Relaxed structures: Mg2Sc6O

Biaxial strain was applied to Mg2Sc6O in the (110) plane. Positive strain is tensile. Indices refer to the conventional cell of the ordered crystal (Fm-3m). The atoms and the rest of the lattice relaxed, so that the only stress is the imposed one.

Mg2Sc6O (Fm-3m), relaxed in SCAN+rVV10 (VASP):
{"group": "Fm-3m", "cell": {"a": 9.076}, "sites": [["Mg", "8c", 0.25, 0.25, 0.25], ["O", "4a", 0, 0, 0], ["Sc", "24e", 0, 0, 0.2452]]}

Mg2Sc6O (Fm-3m), relaxed in HSE12s (our DFT code):
{"group": "Fm-3m", "cell": {"a": 9.115}, "sites": [["Mg", "8c", 0.25, 0.25, 0.25], ["O", "4a", 0, 0, 0], ["Sc", "24e", 0, 0, 0.2439]]}

Mg2Sc6O (Fm-3m), -1.5% biaxial strain in the (110) plane, relaxed in r2SCAN (our DFT code):
{"group": "Immm", "cell": {"a": 6.336, "b": 6.479, "c": 8.96}, "sites": [["Mg", "4j", 0, 0.5, 0.2496], ["O", "2a", 0, 0, 0], ["Sc", "4i", 0, 0, 0.2467], ["Sc", "8n", 0.2454, 0.2447, 0]]}

Mg2Sc6O (Fm-3m), -1.5% biaxial strain in the (110) plane, relaxed in PBEsol (our DFT code):
{"group": "Immm", "cell": {"a": 6.271, "b": 6.415, "c": 8.868}, "sites": [["Mg", "4j", 0, 0.5, 0.2495], ["O", "2a", 0, 0, 0], ["Sc", "4i", 0, 0, 0.2467], ["Sc", "8n", 0.2455, 0.2446, 0]]}

Mg2Sc6O (Fm-3m), -1.5% biaxial strain in the (110) plane, relaxed in SCAN+rVV10 (VASP):
{"group": "Immm", "cell": {"a": 6.321, "b": 6.467, "c": 8.939}, "sites": [["Mg", "4j", 0, 0.5, 0.2488], ["O", "2a", 0, 0, 0], ["Sc", "4i", 0, 0, 0.2482], ["Sc", "8n", 0.2464, 0.2435, 0]]}

Mg2Sc6O (Fm-3m), -1.5% biaxial strain in the (110) plane, relaxed in HSE12s (our DFT code):
{"group": "Immm", "cell": {"a": 6.349, "b": 6.49, "c": 8.979}, "sites": [["Mg", "4j", 0, 0.5, 0.2495], ["O", "2a", 0, 0, 0], ["Sc", "4i", 0, 0, 0.2457], ["Sc", "8n", 0.2444, 0.2437, 0]]}

Mg2Sc6O (Fm-3m), -1.5% biaxial strain in the (110) plane, relaxed in HSE06 (our DFT code):
{"group": "Immm", "cell": {"a": 6.341, "b": 6.483, "c": 8.968}, "sites": [["Mg", "4j", 0, 0.5, 0.2496], ["O", "2a", 0, 0, 0], ["Sc", "4i", 0, 0, 0.2457], ["Sc", "8n", 0.2444, 0.2437, 0]]}

Mg2Sc6O (Fm-3m), -3% biaxial strain in the (110) plane, relaxed in r2SCAN (our DFT code):
{"group": "Immm", "cell": {"a": 6.239, "b": 6.534, "c": 8.824}, "sites": [["Mg", "4j", 0, 0.5, 0.2491], ["O", "2a", 0, 0, 0], ["Sc", "4i", 0, 0, 0.2487], ["Sc", "8n", 0.2457, 0.2442, 0]]}

Mg2Sc6O (Fm-3m), -3% biaxial strain in the (110) plane, relaxed in PBEsol (our DFT code):
{"group": "Immm", "cell": {"a": 6.175, "b": 6.474, "c": 8.733}, "sites": [["Mg", "4j", 0, 0.5, 0.249], ["O", "2a", 0, 0, 0], ["Sc", "4i", 0, 0, 0.2486], ["Sc", "8n", 0.2459, 0.2441, 0]]}

Mg2Sc6O (Fm-3m), -3% biaxial strain in the (110) plane, relaxed in SCAN+rVV10 (VASP):
{"group": "Immm", "cell": {"a": 6.225, "b": 6.519, "c": 8.803}, "sites": [["Mg", "4j", 0, 0.5, 0.2484], ["O", "2a", 0, 0, 0], ["Sc", "4i", 0, 0, 0.2492], ["Sc", "8n", 0.247, 0.2438, 0]]}

Mg2Sc6O (Fm-3m), -3% biaxial strain in the (110) plane, relaxed in HSE12s (our DFT code):
{"group": "Immm", "cell": {"a": 6.252, "b": 6.543, "c": 8.842}, "sites": [["Mg", "4j", 0, 0.5, 0.2492], ["O", "2a", 0, 0, 0], ["Sc", "4i", 0, 0, 0.2477], ["Sc", "8n", 0.2447, 0.2434, 0]]}

Mg2Sc6O (Fm-3m), -3% biaxial strain in the (110) plane, relaxed in HSE06 (our DFT code):
{"group": "Immm", "cell": {"a": 6.245, "b": 6.535, "c": 8.831}, "sites": [["Mg", "4j", 0, 0.5, 0.2493], ["O", "2a", 0, 0, 0], ["Sc", "4i", 0, 0, 0.2476], ["Sc", "8n", 0.2447, 0.2434, 0]]}

Mg2Sc6O (Fm-3m), -4.5% biaxial strain in the (110) plane, relaxed in r2SCAN (our DFT code):
{"group": "Immm", "cell": {"a": 6.143, "b": 6.6, "c": 8.687}, "sites": [["Mg", "4j", 0, 0.5, 0.2485], ["O", "2a", 0, 0, 0], ["Sc", "4i", 0, 0, 0.2509], ["Sc", "8n", 0.2459, 0.2433, 0]]}

Mg2Sc6O (Fm-3m), -4.5% biaxial strain in the (110) plane, relaxed in PBEsol (our DFT code):
{"group": "Immm", "cell": {"a": 6.08, "b": 6.547, "c": 8.598}, "sites": [["Mg", "4j", 0, 0.5, 0.2483], ["O", "2a", 0, 0, 0], ["Sc", "4i", 0, 0, 0.2509], ["Sc", "8n", 0.2462, 0.243, 0]]}

Mg2Sc6O (Fm-3m), -4.5% biaxial strain in the (110) plane, relaxed in SCAN+rVV10 (VASP):
{"group": "Immm", "cell": {"a": 6.129, "b": 6.582, "c": 8.667}, "sites": [["Mg", "4j", 0, 0.5, 0.248], ["O", "2a", 0, 0, 0], ["Sc", "4i", 0, 0, 0.2508], ["Sc", "8n", 0.2472, 0.2436, 0]]}

Mg2Sc6O (Fm-3m), -4.5% biaxial strain in the (110) plane, relaxed in HSE12s (our DFT code):
{"group": "Immm", "cell": {"a": 6.156, "b": 6.606, "c": 8.705}, "sites": [["Mg", "4j", 0, 0.5, 0.2487], ["O", "2a", 0, 0, 0], ["Sc", "4i", 0, 0, 0.2499], ["Sc", "8n", 0.245, 0.2425, 0]]}

Mg2Sc6O (Fm-3m), -4.5% biaxial strain in the (110) plane, relaxed in HSE06 (our DFT code):
{"group": "Immm", "cell": {"a": 6.148, "b": 6.597, "c": 8.695}, "sites": [["Mg", "4j", 0, 0.5, 0.2488], ["O", "2a", 0, 0, 0], ["Sc", "4i", 0, 0, 0.2498], ["Sc", "8n", 0.245, 0.2425, 0]]}

Mg2Sc6O (Fm-3m), -4.5% biaxial strain in the (110) plane, other dimensions held, relaxed in r2SCAN (our DFT code):
{"group": "Immm", "cell": {"a": 6.143, "b": 6.432, "c": 8.687}, "sites": [["Mg", "4j", 0, 0.5, 0.2493], ["O", "2a", 0, 0, 0], ["Sc", "4i", 0, 0, 0.2499], ["Sc", "8n", 0.2466, 0.2455, 0]]}

Mg2Sc6O (Fm-3m), -4.5% biaxial strain in the (110) plane, other dimensions held, relaxed in PBEsol (our DFT code):
{"group": "Immm", "cell": {"a": 6.08, "b": 6.366, "c": 8.598}, "sites": [["Mg", "4j", 0, 0.5, 0.2492], ["O", "2a", 0, 0, 0], ["Sc", "4i", 0, 0, 0.2499], ["Sc", "8n", 0.2469, 0.2456, 0]]}

Mg2Sc6O (Fm-3m), -4.5% biaxial strain in the (110) plane, other dimensions held, relaxed in SCAN+rVV10 (VASP):
{"group": "Immm", "cell": {"a": 6.129, "b": 6.417, "c": 8.667}, "sites": [["Mg", "4j", 0, 0.5, 0.2493], ["O", "2a", 0, 0, 0], ["Sc", "4i", 0, 0, 0.2504], ["Sc", "8n", 0.2471, 0.2461, 0]]}

Mg2Sc6O (Fm-3m), -4.5% biaxial strain in the (110) plane, other dimensions held, relaxed in HSE12s (our DFT code):
{"group": "Immm", "cell": {"a": 6.156, "b": 6.446, "c": 8.705}, "sites": [["Mg", "4j", 0, 0.5, 0.2494], ["O", "2a", 0, 0, 0], ["Sc", "4i", 0, 0, 0.249], ["Sc", "8n", 0.2456, 0.2446, 0]]}

Mg2Sc6O (Fm-3m), -4.5% biaxial strain in the (110) plane, other dimensions held, relaxed in HSE06 (our DFT code):
{"group": "Immm", "cell": {"a": 6.148, "b": 6.438, "c": 8.695}, "sites": [["Mg", "4j", 0, 0.5, 0.2495], ["O", "2a", 0, 0, 0], ["Sc", "4i", 0, 0, 0.2489], ["Sc", "8n", 0.2457, 0.2447, 0]]}
